Crystal record: SnHg3STe3 (Pmm2)

This crystal was derived from SnGe3STe3 (Pm; itself made from GeTe by substitution) by replacing Ge by Hg.

The geometry is from PBEsol (our DFT code, 420 eV cutoff) under symmetry constraints. Values from r2SCAN (our DFT code) and N12 (VASP) follow a separate relaxation.

Computing times, on virtual CPUs of a shared AMD EPYC server
Method | k-points | One run
PBEsol (our DFT code) | 9×5×6 | 91 s on 1 CPU
N12 (VASP) | 9×5×6 | not given
r2SCAN (our DFT code) | 9×5×6 | 93 s on 1 CPU
HSE06 (VASP) | 5×3×4 | not given
One run is the wall time to compute the 8-atom cell from scratch, at fixed geometry with those k-points, plus any analysis of its bands, orbitals and charges, which differs between methods.

A machine-learned potential finds that this structure, once disturbed, distorts and gains at least 51 meV per atom. The formation energy's elemental references include the S8 molecule. N12 is a nonseparable gradient functional of the Minnesota family, fitted to molecules and solids. The density of states is a broadened average over interpolated bands, and can be 20% or more from the value at the Fermi level itself.

data_SnHg3STe3
_symmetry_space_group_name_H-M 'Pmm2'
_symmetry_Int_Tables_number 25
_cell_length_a 4.215
_cell_length_b 8.466
_cell_length_c 5.932
_cell_angle_alpha 90
_cell_angle_beta 90
_cell_angle_gamma 90
loop_
_atom_site_label
_atom_site_fract_x
_atom_site_fract_y
_atom_site_fract_z
S1 0 0 0.0313
Hg1 0.5 0.2367 0.0116
Hg2 0 0.5 0.5162
Sn1 0 0 0.4593
Te1 0.5 0.2462 0.5186
Te2 0 0.5 0.0167

At 0 K, PBEsol finds no imaginary vibration at the zone centre, though r2SCAN finds a vibration that is very soft or unstable.

Formation energy (eV/atom): PBEsol gives −0.134, r2SCAN gives −0.134, N12 gives −0.058
Volume per atom (Å³): PBEsol gives 26.46, r2SCAN gives 27.66, N12 gives 27.49
Density of states at E_F (states/eV per atom): PBEsol gives 0.31, r2SCAN gives 0.26, N12 gives 0.30
Highest phonon at Γ (cm⁻¹): PBEsol gives 233, r2SCAN gives 262

It has no band gap in PBEsol. The hybrid HSE06 in our DFT code has no result, as its relaxation didn't settle in 14 steps. The machine-learned potential MACE-MPA-0 has no result, as it relaxes the crystal to another structure.